Relaxed structures: LaPd2Sb2

One point defect at a time was put into LaPd2Sb2: Sb-on-Pd antisite (4-fold site); Sb vacancy (4-fold site); Sb vacancy (5-fold site). The perfect cell has 30 atoms. Its lattice was held, and the atoms relaxed.

A neutral Sb-on-Pd antisite (4-fold site) in LaPd2Sb2 (P4/nmm), 30-atom cell, relaxed in PBEsol (VASP):
{"group": "C222", "cell": {"a": 6.544, "b": 19.631, "c": 10.402}, "sites": [["La", "4k", 0.25, 0.25, 0.7488], ["La", "8l", 0.2427, 0.0831, 0.2459], ["Pd", "2b", 0, 0.5, 0], ["Pd", "4g", 0, 0.163, 0], ["Pd", "4g", 0, 0.3187, 0], ["Pd", "4k", 0.25, 0.25, 0.3807], ["Pd", "8l", 0.248, 0.0817, 0.626], ["Sb", "2a", 0, 0, 0], ["Sb", "2c", 0, 0.5, 0.5], ["Sb", "2d", 0, 0, 0.5], ["Sb", "4h", 0, 0.1656, 0.5], ["Sb", "4h", 0, 0.335, 0.5], ["Sb", "4k", 0.25, 0.25, 0.136], ["Sb", "8l", 0.2118, 0.4054, 0.8691]]}

A neutral Sb vacancy (4-fold site) in LaPd2Sb2 (P4/nmm), 30-atom cell, relaxed in PBEsol (VASP):
{"group": "C222", "cell": {"a": 6.544, "b": 19.631, "c": 10.402}, "sites": [["La", "4k", 0.25, 0.25, 0.7543], ["La", "8l", 0.2479, 0.4164, 0.2431], ["Pd", "2a", 0, 0, 0], ["Pd", "2b", 0, 0.5, 0], ["Pd", "4g", 0, 0.1677, 0], ["Pd", "4g", 0, 0.3326, 0], ["Pd", "4k", 0.25, 0.25, 0.3835], ["Pd", "8l", 0.2495, 0.4197, 0.6247], ["Sb", "2c", 0, 0.5, 0.5], ["Sb", "4h", 0, 0.1598, 0.5], ["Sb", "4h", 0, 0.3354, 0.5], ["Sb", "4k", 0.25, 0.25, 0.1326], ["Sb", "8l", 0.249, 0.0833, 0.8712]]}

A neutral Sb vacancy (5-fold site) in LaPd2Sb2 (P4/nmm), 30-atom cell, relaxed in PBEsol (VASP):
{"group": "Cmm2", "cell": {"a": 6.544, "b": 19.631, "c": 10.402}, "sites": [["La", "2a", 0, 0, 0.2289], ["La", "2b", 0, 0.5, 0.7683], ["La", "4e", 0, 0.1668, 0.7603], ["La", "4e", 0, 0.3353, 0.2297], ["Pd", "2a", 0, 0, 0.7716], ["Pd", "2b", 0, 0.5, 0.3715], ["Pd", "4c", 0.25, 0.25, 0.9994], ["Pd", "4e", 0, 0.1597, 0.3698], ["Pd", "4e", 0, 0.3296, 0.6227], ["Pd", "8f", 0.2143, 0.0721, 0.9743], ["Sb", "2b", 0, 0.5, 0.1151], ["Sb", "4c", 0.25, 0.25, 0.4873], ["Sb", "4e", 0, 0.1635, 0.1188], ["Sb", "4e", 0, 0.3376, 0.8752], ["Sb", "8f", 0.244, 0.0792, 0.5121]]}
